Relaxed structures: Mg4IrPtSn2

In Mg4IrPtSn2, one Ir atom in 4 was replaced by Mn or Ni. All runs used one cell of 32 atoms, in which the atoms and the lattice relaxed.

Mg4IrPtSn2 (P-6m2), relaxed in r2SCAN:
{"group": "P-6m2", "cell": {"a": 4.566, "c": 8.564}, "sites": [["Ir", "1a", 0, 0, 0], ["Mg", "2g", 0, 0, 0.3237], ["Mg", "2h", "1/3", "2/3", 0.1706], ["Pt", "1d", "1/3", "2/3", 0.5], ["Sn", "1e", "2/3", "1/3", 0], ["Sn", "1f", "2/3", "1/3", 0.5]]}

Mg4IrPtSn2 (P-6m2), relaxed in PBEsol:
{"group": "P-6m2", "cell": {"a": 4.557, "c": 8.526}, "sites": [["Ir", "1a", 0, 0, 0], ["Mg", "2g", 0, 0, 0.3234], ["Mg", "2h", "1/3", "2/3", 0.1715], ["Pt", "1d", "1/3", "2/3", 0.5], ["Sn", "1e", "2/3", "1/3", 0], ["Sn", "1f", "2/3", "1/3", 0.5]]}

Mg4IrPtSn2 (P-6m2), relaxed in r2SCAN+rVV10:
{"group": "P-6m2", "cell": {"a": 4.555, "c": 8.53}, "sites": [["Ir", "1a", 0, 0, 0], ["Mg", "2g", 0, 0, 0.3237], ["Mg", "2h", "1/3", "2/3", 0.1708], ["Pt", "1d", "1/3", "2/3", 0.5], ["Sn", "1e", "2/3", "1/3", 0], ["Sn", "1f", "2/3", "1/3", 0.5]]}

Mn substituting for Ir in Mg4IrPtSn2 (P-6m2), 1 in 4, spin-polarized, relaxed in r2SCAN:
{"group": "P-6m2", "cell": {"a": 9.168, "c": 8.578}, "sites": [["Ir", "3j", 0.1663, 0.3326, 0], ["Mg", "2h", "1/3", "2/3", 0.1685], ["Mg", "2i", "2/3", "1/3", 0.328], ["Mg", "6n", 0.1677, 0.3353, 0.3237], ["Mg", "6n", 0.3266, 0.1633, 0.1727], ["Mn", "1e", "2/3", "1/3", 0], ["Pt", "1d", "1/3", "2/3", 0.5], ["Pt", "3k", 0.3339, 0.167, 0.5], ["Sn", "1a", 0, 0, 0], ["Sn", "1b", 0, 0, 0.5], ["Sn", "3j", 0.0005, 0.5002, 0], ["Sn", "3k", 0.0003, 0.5001, 0.5]]}

Mn substituting for Ir in Mg4IrPtSn2 (P-6m2), 1 in 4, spin-polarized, relaxed in PBEsol:
{"group": "P-6m2", "cell": {"a": 9.118, "c": 8.544}, "sites": [["Ir", "3j", 0.3329, 0.1664, 0], ["Mg", "2g", 0, 0, 0.1683], ["Mg", "2h", "1/3", "2/3", 0.3239], ["Mg", "6n", 0.3316, 0.1658, 0.3234], ["Mg", "6n", 0.5019, 0.0038, 0.173], ["Mn", "1c", "1/3", "2/3", 0], ["Pt", "1b", 0, 0, 0.5], ["Pt", "3k", 0.0002, 0.5001, 0.5], ["Sn", "1e", "2/3", "1/3", 0], ["Sn", "1f", "2/3", "1/3", 0.5], ["Sn", "3j", 0.1693, 0.3387, 0], ["Sn", "3k", 0.1667, 0.3335, 0.5]]}

Mn substituting for Ir in Mg4IrPtSn2 (P-6m2), 1 in 4, spin-polarized, relaxed in r2SCAN+rVV10:
{"group": "P-6m2", "cell": {"a": 9.144, "c": 8.543}, "sites": [["Ir", "3j", 0.334, 0.167, 0], ["Mg", "2g", 0, 0, 0.1686], ["Mg", "2h", "1/3", "2/3", 0.3277], ["Mg", "6n", 0.3314, 0.1657, 0.3237], ["Mg", "6n", 0.5033, 0.0067, 0.1728], ["Mn", "1c", "1/3", "2/3", 0], ["Pt", "1b", 0, 0, 0.5], ["Pt", "3k", 0.0006, 0.5003, 0.5], ["Sn", "1e", "2/3", "1/3", 0], ["Sn", "1f", "2/3", "1/3", 0.5], ["Sn", "3j", 0.1666, 0.3332, 0], ["Sn", "3k", 0.1666, 0.3331, 0.5]]}

Ni substituting for Ir in Mg4IrPtSn2 (P-6m2), 1 in 4, relaxed in r2SCAN:
{"group": "P-6m2", "cell": {"a": 9.118, "c": 8.535}, "sites": [["Ir", "3j", 0.3322, 0.1661, 0], ["Mg", "2g", 0, 0, 0.1666], ["Mg", "2h", "1/3", "2/3", 0.3211], ["Mg", "6n", 0.33, 0.165, 0.3237], ["Mg", "6n", 0.5032, 0.0064, 0.172], ["Ni", "1c", "1/3", "2/3", 0], ["Pt", "1b", 0, 0, 0.5], ["Pt", "3k", 0.0006, 0.5003, 0.5], ["Sn", "1e", "2/3", "1/3", 0], ["Sn", "1f", "2/3", "1/3", 0.5], ["Sn", "3j", 0.171, 0.342, 0], ["Sn", "3k", 0.167, 0.334, 0.5]]}

Ni substituting for Ir in Mg4IrPtSn2 (P-6m2), 1 in 4, relaxed in PBEsol:
{"group": "P-6m2", "cell": {"a": 9.098, "c": 8.496}, "sites": [["Ir", "3j", 0.3346, 0.1673, 0], ["Mg", "2h", "1/3", "2/3", 0.3203], ["Mg", "2i", "2/3", "1/3", 0.1676], ["Mg", "6n", 0.1634, 0.3268, 0.1729], ["Mg", "6n", 0.3366, 0.1683, 0.3234], ["Ni", "1c", "1/3", "2/3", 0], ["Pt", "1f", "2/3", "1/3", 0.5], ["Pt", "3k", 0.167, 0.334, 0.5], ["Sn", "1a", 0, 0, 0], ["Sn", "1b", 0, 0, 0.5], ["Sn", "3j", 0.0089, 0.5045, 0], ["Sn", "3k", 0.0007, 0.5003, 0.5]]}

Ni substituting for Ir in Mg4IrPtSn2 (P-6m2), 1 in 4, relaxed in r2SCAN+rVV10:
{"group": "P-6m2", "cell": {"a": 9.095, "c": 8.5}, "sites": [["Ir", "3j", 0.3321, 0.1661, 0], ["Mg", "2g", 0, 0, 0.1669], ["Mg", "2h", "1/3", "2/3", 0.3209], ["Mg", "6n", 0.3301, 0.165, 0.3237], ["Mg", "6n", 0.5031, 0.0062, 0.1721], ["Ni", "1c", "1/3", "2/3", 0], ["Pt", "1b", 0, 0, 0.5], ["Pt", "3k", 0.0006, 0.5003, 0.5], ["Sn", "1e", "2/3", "1/3", 0], ["Sn", "1f", "2/3", "1/3", 0.5], ["Sn", "3j", 0.1711, 0.3422, 0], ["Sn", "3k", 0.167, 0.334, 0.5]]}
